Relaxed structures: MgZn2

In MgZn2, one Mg atom in 12 was replaced by Sc, In or Au. All runs used one cell of 36 atoms, in which the atoms and the lattice relaxed.

Sc substituting for Mg in MgZn2 (P63/mmc), 1 in 12, relaxed in PBEsol (VASP):
{"group": "P31m", "cell": {"a": 8.897, "c": 8.346}, "sites": [["Mg", "1a", 0, 0, 0.4371], ["Mg", "2b", "1/3", "2/3", 0.0632], ["Mg", "2b", "1/3", "2/3", 0.4353], ["Mg", "3c", 0, 0.3327, 0.5619], ["Mg", "3c", 0, 0.3341, 0.9383], ["Sc", "1a", 0, 0, 0.0577], ["Zn", "3c", 0, 0.4979, 0.2533], ["Zn", "3c", 0, 0.6679, 0.0004], ["Zn", "3c", 0, 0.6699, 0.5017], ["Zn", "3c", 0, 0.8358, 0.7526], ["Zn", "6d", 0.1614, 0.3296, 0.2484], ["Zn", "6d", 0.1674, 0.6601, 0.7489]]}

Au substituting for Mg in MgZn2 (P63/mmc), 1 in 12, relaxed in PBEsol (VASP):
{"group": "P31m", "cell": {"a": 8.858, "c": 8.339}, "sites": [["Au", "1a", 0, 0, 0.9283], ["Mg", "1a", 0, 0, 0.5744], ["Mg", "2b", "1/3", "2/3", 0.5604], ["Mg", "2b", "1/3", "2/3", 0.9391], ["Mg", "3c", 0, 0.6679, 0.4365], ["Mg", "3c", 0, 0.6801, 0.0591], ["Zn", "3c", 0, 0.1626, 0.2525], ["Zn", "3c", 0, 0.3339, 0.0004], ["Zn", "3c", 0, 0.3352, 0.5013], ["Zn", "3c", 0, 0.5043, 0.7525], ["Zn", "6d", 0.165, 0.83, 0.7497], ["Zn", "6d", 0.1698, 0.5019, 0.2489]]}
